Tetragonal Ni5Ag2Sb from first principles

Ni5Ag2Sb was modelled from Pd5Cu2Sb (I4/mmm) by replacing Cu by Mn, then replacing Pd by Ni, then replacing Mn by Ag.

r2SCAN: meta-GGA DFT (our DFT code), gave the structure
HSE06: hybrid DFT (our DFT code), relaxed for itself
PBEsol: plane-wave DFT (our DFT code), relaxed for itself
MACE-MPA-0: machine-learned potential, relaxed for itself

Computing times, on virtual CPUs of a shared AMD EPYC server
Method | k-points | One run
r2SCAN (our DFT code) | 11×11×11 | 2 min on 1 CPU
PBEsol (our DFT code) | 11×11×11 | 64 s on 1 CPU
LAK (VASP) | 11×11×11 | not given
OFR2 (VASP) | 11×11×11 | not given
HSE06 (our DFT code) | 9×9×9 | 32 s on 16 CPUs
MACE-MPA-0 | n/a | under 1 s on 1 CPU
PBEsol+DMFT (w2dynamics) | 10×10×10 | not given
One run is the wall time to compute the 8-atom cell from scratch, at fixed geometry with those k-points, plus any analysis of its bands, orbitals and charges, which differs between methods. DMFT's k-points and times are for primitive cells, which can have fewer atoms, and one run covers its bands and all the iterations of its loop.

The properties listed below are for a state with no moment on Ni. HSE06 tends to make a metal's bands too wide and its moments too large, so a GGA is often nearer to measurement. The density of states is a broadened average over interpolated bands, and can be 20% or more from the value at the Fermi level itself.

The crystal is tetragonal, I4/mmm (No. 139), with a = 3.869 Å, c = 14.048 Å. Its sites are Ag 4e (0, 0, 0.2471); Ni 2a (0, 0, 0), 8g (0, 1/2, 0.1167); Sb 2b (0, 0, 1/2).

At 0 K, PBEsol finds no imaginary vibration at the zone centre. In r2SCAN it is unstable against its elements.

Property | r2SCAN | HSE06 | PBEsol | MACE-MPA-0
Formation energy (eV/atom) | 0.090 | 0.073 | 0.017 | 0.047
Volume per atom (Å³) | 13.14 | 13.21 | 12.93 | 13.59
Bulk modulus (GPa) | 164 | n/a | 176 | 140
Density of states at E_F (states/eV per atom) | 0.72 | 0.40 | 0.72 | n/a
Shear modulus (GPa) | 55 | n/a | 60 | 54
Debye temperature from elasticity (K) | 334 | n/a | 348 | 331
Highest phonon at Γ (cm⁻¹) | n/a | 251 | 257 | 210

It has no band gap in r2SCAN, and the states at the Fermi level are mainly Ni d. It has none in HSE06 either. The hybrid HISS in our DFT code has no result, as its electronic state failed the program's own checks. Dynamical mean-field theory (PBEsol+DMFT in w2dynamics; U = 8.5 eV and J = 0.93 eV on Ni d; a static U of 2 eV on Sb p) describes the paramagnet at 600 K. Such results depend on U and J, and some true Mott insulators stay metals. The paramagnet is a Fermi liquid. It has a mass enhancement of 1.7 and no large unscreened d moment.